Relaxed structures: CuAl5

In CuAl5, every Cu atom was replaced by Ni, Ru or Rh. Each began in the structure of CuAl5, and the atoms and the lattice relaxed within its symmetry.

RhAl5 (Amm2), relaxed in PBEsol (GPAW):
{"group": "Amm2", "cell": {"a": 4.437, "b": 2.958, "c": 13.809}, "sites": [["Al", "2a", 0, 0, 0.2257], ["Al", "2a", 0, 0, 0.5531], ["Al", "2a", 0, 0, 0.8882], ["Al", "2b", 0.5, 0, 0.1162], ["Al", "2b", 0.5, 0, 0.4363], ["Rh", "2b", 0.5, 0, 0.7805]]}
